Relaxed structures: YTaFe4

In YTaFe4, the spins of the Fe atoms were started parallel, alternating in sign from one plane of Fe to the next, or absent. The atoms, the lattice and the sizes of the moments relaxed in each state.

YTaFe4 (P-6m2), no spin, relaxed in PBE (VASP):
{"group": "P-6m2", "cell": {"a": 4.867, "c": 8.066}, "sites": [["Fe", "2i", "2/3", "1/3", 0.2515], ["Fe", "3j", 0.0121, 0.5061, 0], ["Fe", "3k", 0.3302, 0.1651, 0.5], ["Ta", "2h", "1/3", "2/3", 0.3251], ["Y", "2g", 0, 0, 0.1872]]}
